Relaxed structures: SnS

The amount of Ga in SnS was varied, by putting it in place of one Sn atom in cells of 32, 16 and 8 atoms. In each cell the atoms and the lattice relaxed.

Ga substituting for Sn in SnS (Pnma), 6.25% Ga, spin-polarized, relaxed in rev-vdW-DF2 (VASP):
32
Lattice="-0.0275 0 -8.6547 -0.0138 -7.9606 -4.3273 -11.2835 0 -0.0354" pbc="T T T"
Ga -4.116 -6.966 -11.459
S -1.735 -6.966 -10.93
S -9.613 -4.974 -10.731
Sn -6.96 -5.027 -10.374
Sn -1.404 -4.968 -9.159
Sn -1.409 -0.985 -9.15
S -4.028 -4.962 -8.793
S -4.048 -0.925 -8.698
S -7.334 -6.966 -8.567
S -7.319 -3.012 -8.581
Sn -9.957 -6.966 -8.186
Sn -9.934 -2.986 -8.183
Sn -4.355 -6.966 -7.037
Sn -4.324 -2.977 -6.993
S -1.724 -6.966 -6.605
S -1.708 -3.002 -6.605
S -9.645 -4.977 -6.407
S -9.599 -0.997 -6.404
Sn -7.021 -4.97 -6.001
Sn -6.946 -0.943 -6.047
Sn -1.395 -4.986 -4.823
Sn -1.39 -1.003 -4.831
S -4.014 -1.008 -4.466
S -4.034 -5.045 -4.37
S -7.305 -2.958 -4.254
S -7.357 -6.966 -4.234
Sn -9.92 -2.984 -3.856
Sn -9.96 -6.966 -3.834
Sn -4.31 -2.993 -2.666
S -1.694 -2.968 -2.278
S -9.632 -0.994 -2.08
Sn -7.007 -1.001 -1.674

Ga substituting for Sn in SnS (Pnma), 12.5% Ga, spin-polarized, relaxed in rev-vdW-DF2 (VASP):
16
Lattice="0.0176 3.9653 4.2941 0.0176 -3.9653 4.2941 11.2872 0 0.0436" pbc="T T T"
Ga 7.242 0.991 1.515
S 9.597 0.991 2.085
S 1.691 -0.977 2.273
Sn 4.34 -0.947 2.631
Sn 9.907 -0.992 3.866
Sn 9.907 2.975 3.866
S 7.252 -1.048 4.27
S 7.252 3.03 4.27
S 3.99 -2.974 4.394
S 3.979 0.991 4.445
Sn 1.39 -2.974 4.764
Sn 1.372 0.991 4.8
Sn 6.983 0.991 6.023
S 9.606 0.991 6.36
S 1.709 -1.005 6.567
Sn 4.358 -1.036 6.925

Ga substituting for Sn in SnS (Pnma), 25% Ga, relaxed in rev-vdW-DF2 (VASP):
8
Lattice="0 3.7607 0 0.1081 0 4.7868 10.5836 0 0.2392" pbc="T T T"
S 3.801 0.94 0.109
S 6.725 2.821 0.248
Sn 1.27 0.94 0.769
Ga 6.43 0.94 1.735
S 8.768 0.94 2.514
S 1.813 2.821 2.519
Sn 4.486 2.821 3.179
Sn 9.365 2.821 4.244
